Relaxed structures: Ni2GeSi

Films of Ni2GeSi with (100) faces were cut to different thicknesses. Each has the bulk's composition, and bare surfaces. Indices refer to the conventional cell of the ordered crystal (Pmn21). The in-plane lattice was held at the bulk's, and all atoms relaxed.

Ni2GeSi (Pmn21), relaxed in PBEsol (VASP):
{"group": "Pmn2_1", "cell": {"a": 3.372, "b": 5.251, "c": 5.634}, "sites": [["Ge", "2a", 0, 0.4352, 0.0856], ["Ni", "2a", 0, 0.2465, 0.6882], ["Ni", "2a", 0, 0.7697, 0.8128], ["Si", "2a", 0, 0.934, 0.4134]]}

The (100) surface of Ni2GeSi (Pmn21), 5.0 Å film, relaxed in PBEsol (VASP):
12
Lattice="5.2508 0 0 0 5.634 0 0 0 16.3625" pbc="T T F"
Ge 2.986 5.227 6.507
Ni 1.186 1.073 6.628
Ni 3.923 1.755 6.64
Si 0.373 3.195 6.643
Si 4.902 0.455 8.181
Ge 2.313 2.349 8.181
Ni 4.021 3.913 8.181
Ni 1.314 4.585 8.181
Ni 1.186 1.073 9.734
Ni 3.923 1.755 9.722
Si 0.373 3.195 9.719
Ge 2.986 5.227 9.855

The (100) surface of Ni2GeSi (Pmn21), 6.7 Å film, relaxed in PBEsol (VASP):
16
Lattice="5.2508 0 0 0 5.634 0 0 0 18.0438" pbc="T T F"
Ge 3.015 5.204 6.439
Ni 1.215 1.077 6.64
Ni 3.923 1.749 6.648
Si 0.393 3.191 6.607
Ni 1.308 4.576 8.148
Si 4.914 0.481 8.191
Ge 2.317 2.351 8.21
Ni 4.042 3.907 8.154
Ge 2.934 5.168 9.834
Ni 1.209 1.09 9.889
Ni 3.942 1.759 9.896
Si 0.337 3.298 9.853
Si 4.858 0.374 11.437
Ni 4.036 3.894 11.403
Ni 1.328 4.566 11.396
Ge 2.235 2.387 11.604

The (100) surface of Ni2GeSi (Pmn21), 8.4 Å film, relaxed in PBEsol (VASP):
20
Lattice="5.2508 0 0 0 5.634 0 0 0 19.725" pbc="T T F"
Ge 2.995 5.201 6.439
Ni 1.206 1.067 6.637
Ni 3.912 1.756 6.639
Si 0.377 3.191 6.621
Si 4.897 0.468 8.165
Ge 2.305 2.349 8.192
Ni 4.027 3.908 8.17
Ni 1.304 4.569 8.184
Ni 1.191 1.064 9.863
Ni 3.957 1.766 9.863
Si 0.332 3.316 9.863
Ge 2.961 5.177 9.863
Ge 2.305 2.349 11.533
Ni 1.304 4.569 11.541
Si 4.897 0.468 11.56
Ni 4.027 3.908 11.555
Ni 1.206 1.067 13.088
Ni 3.912 1.756 13.086
Si 0.377 3.191 13.104
Ge 2.995 5.201 13.286

The (100) surface of Ni2GeSi (Pmn21), 10.1 Å film, relaxed in PBEsol (VASP):
24
Lattice="5.2508 0 0 0 5.634 0 0 0 21.4063" pbc="T T F"
Ge 2.993 5.197 6.422
Ni 3.916 1.754 6.642
Si 0.381 3.183 6.631
Ni 1.211 1.066 6.653
Si 4.894 0.471 8.173
Ge 2.319 2.343 8.205
Ni 4.03 3.908 8.172
Ni 1.308 4.574 8.178
Si 0.343 3.305 9.841
Ge 2.967 5.175 9.848
Ni 1.196 1.065 9.872
Ni 3.955 1.764 9.895
Ni 4.054 3.882 11.535
Ni 1.296 4.581 11.511
Si 4.908 0.488 11.565
Ge 2.283 2.358 11.559
Ni 1.22 1.091 13.234
Ni 3.943 1.757 13.228
Si 0.357 3.288 13.233
Ge 2.932 5.16 13.201
Si 4.869 0.366 14.776
Ni 4.04 3.883 14.753
Ni 1.335 4.571 14.765
Ge 2.258 2.38 14.984
